Triclinic Ta6NbSbN8O8 from first principles

Ta6NbSbN8O8 was built from Ta3NbN4O4 (Cm; itself made from TaNO by substitution) by replacing 50% of the Nb by Sb in an ordered pattern.

Structure relaxed by r2SCAN in the program VASP. Also run on that structure: the hybrid HSE06@PBE (GPAW).

Computing times, on virtual CPUs of a shared server
Method | k-points | One run
r2SCAN (VASP) | 3×3×3 | not given
r2SCAN (GPAW) | 3×3×3 | 37 min on 8 CPUs
LAK (VASP) | 3×3×3 | not given
HSE06@PBE (GPAW) | 2×2×2 | 4.4 min on 8 CPUs
One run is the wall time to compute the 24-atom cell from scratch, at fixed geometry with those k-points, plus any analysis of its bands, orbitals and charges, which differs between methods.

The crystal is triclinic (P1). Its primitive cell in POSCAR format:
Ta6NbSbN8O8
1.0
-1.9333 1.9723 6.2203
-7.7399 -0.0025 -0.0012
3.8678 -6.7416 0.0195
N O Sb Nb Ta
8 8 1 1 6
Direct
0.5195 0.6925 0.1474
0.5111 0.1952 0.1443
0.4831 0.2971 0.8348
0.484 0.8068 0.8562
0.892 0.8467 0.1387
0.8886 0.3414 0.1296
0.109 0.1559 0.8619
0.111 0.6542 0.8669
0.2774 0.9249 0.5049
0.2687 0.4432 0.5056
0.7183 0.0682 0.4923
0.7322 0.5612 0.4929
0.7272 0.9562 0.7847
0.7227 0.4672 0.7864
0.2717 0.0392 0.2157
0.2759 0.5359 0.2091
0.7904 0.2016 0.7977
0.8032 0.7003 0.7995
0.2044 0.8027 0.2086
0.2079 0.3032 0.2107
0.6221 0.9439 0.2004
0.6234 0.4469 0.2053
0.375 0.0558 0.8021
0.3814 0.5597 0.8044

Method | Band gap (eV) | Formation energy (eV/atom) | Volume per atom (Å³)
r2SCAN | 2.49 | −1.919 | 13.54
HSE06@PBE | 3.40 | n/a | n/a

In r2SCAN the gap is indirect; the valence edge is mainly N p; the conduction edge is mainly Ta d and Nb d.

At 0 K, the machine-learned potential SevenNet-l3i5+D3(BJ) finds no imaginary vibration in a supercell of 48 atoms.